Relaxed structures: MoGe2O6

Films of MoGe2O6 with (001) faces were cut to different thicknesses. Each has the bulk's composition, and bare surfaces. Indices refer to the conventional cell of the ordered crystal (C2/c). The in-plane lattice was held at the bulk's, and all atoms relaxed.

MoGe2O6 (C2/c), spin-polarized, relaxed in r2SCAN:
{"group": "C2/c", "cell": {"a": 9.951, "b": 9.036, "c": 5.661, "beta": 109.99}, "sites": [["Ge", "8f", 0.1969, 0.0874, 0.7401], ["Mo", "4e", 0, 0.4091, 0.75], ["O", "8f", 0.1132, 0.4287, 0.1402], ["O", "8f", 0.1311, 0.0028, 0.4486], ["O", "8f", 0.1379, 0.2685, 0.7122]]}

MoGe2O6 (C2/c), spin-polarized, relaxed in PBEsol:
{"group": "C2/c", "cell": {"a": 10.041, "b": 9.083, "c": 5.65, "beta": 110.35}, "sites": [["Ge", "8f", 0.1991, 0.0857, 0.7546], ["Mo", "4e", 0, 0.4053, 0.75], ["O", "8f", 0.1101, 0.434, 0.1283], ["O", "8f", 0.131, 0.0189, 0.446], ["O", "8f", 0.1456, 0.2691, 0.7402]]}

The (001) surface of MoGe2O6 (C2/c), 5.3 Å film, spin-polarized, relaxed in r2SCAN:
18
Lattice="6.72 0.0122 0 -0.66 6.6876 0 0 0 17.7237" pbc="T T F"
O 4.91 1.49 6.623
Ge 6.384 0.41 6.775
O 2.759 3.197 7.185
O 2.106 6.606 7.301
Ge 3.508 1.593 7.619
O 4.495 5.402 7.642
Mo 2.841 4.966 7.868
O 0.501 4.476 8.15
O 0.219 1.048 8.391
O 3.615 1.575 9.333
O 2.673 4.834 9.574
Mo 0.333 4.344 9.856
Ge 0.326 1.029 10.105
O 5.399 3.92 10.081
O 1.068 2.704 10.422
O 0.415 6.113 10.539
Ge 4.17 2.225 10.949
O 5.644 1.145 11.101

The (001) surface of MoGe2O6 (C2/c), 5.3 Å film, spin-polarized, relaxed in PBEsol:
18
Lattice="6.7698 0.0004 0 -0.6767 6.7359 0 0 0 17.7237" pbc="T T F"
O 4.926 1.468 6.62
Ge 6.379 0.328 6.806
O 2.804 3.239 7.201
O 2.103 6.625 7.305
Ge 3.525 1.593 7.629
O 4.501 5.46 7.692
Mo 2.836 4.998 7.889
O 0.531 4.508 8.122
O 0.257 1.07 8.37
O 3.601 1.565 9.353
O 2.65 4.862 9.601
Mo 0.345 4.372 9.835
O 5.45 3.911 10.032
Ge 0.333 1.042 10.094
O 1.078 2.745 10.419
O 0.377 6.131 10.523
Ge 4.249 2.307 10.918
O 5.701 1.167 11.103

The (001) surface of MoGe2O6 (C2/c), 7.9 Å film, spin-polarized, relaxed in r2SCAN:
27
Lattice="6.72 0.0122 0 -0.66 6.6876 0 0 0 20.3722" pbc="T T F"
O 4.742 1.478 6.456
Ge 6.048 0.204 6.654
O 3.938 5.346 6.913
O 2.482 3.175 7.352
Ge 3.543 1.791 7.663
Mo 2.563 5.034 7.932
O 2.737 0.225 7.967
O 0.653 4.798 8.424
O 6.115 0.174 8.521
O 4.395 2.258 9.138
O 2.886 4.552 9.721
O 0.861 2.439 9.81
Ge -0.038 0.939 9.912
Mo 0.569 4.255 10.186
Ge 4.05 3.332 10.46
O 5.453 4.376 10.562
O 0.633 6.59 10.651
O 5.58 1.186 11.234
O 3.334 2.689 11.851
O 1.101 4.393 11.948
O 3.062 6.021 12.406
Mo 1.145 6.316 12.44
Ge 5.2 0.292 12.71
O 6.023 6.063 13.02
O 1.978 1.029 13.459
Ge 3.37 2.626 13.718
O 4.769 1.454 13.916

The (001) surface of MoGe2O6 (C2/c), 7.9 Å film, spin-polarized, relaxed in PBEsol:
27
Lattice="6.7698 0.0004 0 -0.6767 6.7359 0 0 0 20.3722" pbc="T T F"
O 4.742 1.463 6.424
Ge 6.025 0.146 6.627
O 3.934 5.362 6.896
O 2.514 3.187 7.411
Ge 3.582 1.787 7.678
O 2.809 0.196 8.032
Mo 2.59 5.054 7.979
O 0.685 4.832 8.412
O 6.172 0.14 8.511
O 4.505 2.264 9.128
O 0.849 2.496 9.83
O 2.932 4.558 9.753
Ge -0.081 0.986 9.892
Mo 0.585 4.305 10.186
Ge 4.119 3.311 10.48
O 5.528 4.387 10.542
O 0.602 6.666 10.619
O 5.609 1.266 11.245
O 3.329 2.712 11.861
O 1.099 4.458 11.96
O 3.044 6.107 12.34
Mo 1.129 6.375 12.393
Ge 5.226 0.3 12.694
O 6.049 6.113 12.961
O 1.979 1.008 13.476
Ge 3.348 2.567 13.745
O 4.787 1.421 13.948

The (001) surface of MoGe2O6 (C2/c), 10.6 Å film, spin-polarized, relaxed in r2SCAN:
36
Lattice="6.72 0.0122 0 -0.66 6.6876 0 0 0 23.0206" pbc="T T F"
O 4.916 1.522 6.442
Ge 6.323 0.352 6.728
O 4.326 5.341 7.038
O 2.598 3.261 7.162
Ge 3.609 1.852 7.515
O 2.814 0.21 7.679
Mo 2.765 5.126 7.77
O 0.66 4.785 8.462
O 6.382 0.43 8.556
O 4.2 2.118 9.141
O 2.841 4.576 9.66
Ge 0.201 0.899 10.093
O 1.04 2.446 10.078
Mo 0.614 4.315 10.12
Ge 4.021 3.379 10.302
O 5.488 4.291 10.495
O 0.526 6.317 10.868
O 5.581 1.157 11.187
O 3.53 2.783 11.833
O 1.204 4.298 12.153
O 2.963 6.337 12.525
Ge 5.09 0.562 12.718
O 1.351 1.482 12.943
Ge 2.189 3.029 12.928
Mo 1.117 6.301 12.901
O 5.61 6.051 13.361
O 4.911 1.822 13.879
O 2.729 3.51 14.465
O 1.071 5.83 14.559
O 6.297 3.73 15.342
Mo 5.685 5.501 15.251
Ge 5.502 2.088 15.505
O 6.512 0.68 15.858
O 4.125 5.286 15.982
Ge 2.788 3.588 16.293
O 4.195 2.418 16.578

The (001) surface of MoGe2O6 (C2/c), 10.6 Å film, spin-polarized, relaxed in PBEsol:
36
Lattice="6.7698 0.0004 0 -0.6767 6.7359 0 0 0 23.0206" pbc="T T F"
O 4.917 1.507 6.424
Ge 6.312 0.298 6.721
O 2.601 3.29 7.149
O 4.338 5.372 7.116
Ge 3.593 1.836 7.492
O 2.805 0.159 7.62
Mo 2.742 5.136 7.789
O 6.488 0.465 8.545
O 0.69 4.809 8.475
O 4.149 2.044 9.155
O 2.851 4.593 9.672
Ge 0.209 0.906 10.113
O 1.055 2.473 10.13
Mo 0.61 4.325 10.141
Ge 4.033 3.359 10.279
O 5.531 4.264 10.436
O 0.508 6.335 10.882
O 5.586 1.139 11.162
O 3.586 2.813 11.858
O 1.217 4.352 12.138
O 2.964 6.424 12.584
Ge 5.139 0.593 12.741
O 1.346 1.478 12.891
Ge 2.193 3.046 12.907
Mo 1.115 6.363 12.88
O 5.643 6.095 13.349
O 5.022 1.908 13.866
O 2.683 3.487 14.476
O 1.034 5.879 14.546
Mo 5.752 5.551 15.231
O 6.366 3.793 15.4
Ge 5.579 2.116 15.529
O 6.571 0.661 15.872
O 4.157 5.316 15.905
Ge 2.859 3.654 16.3
O 4.254 2.445 16.597
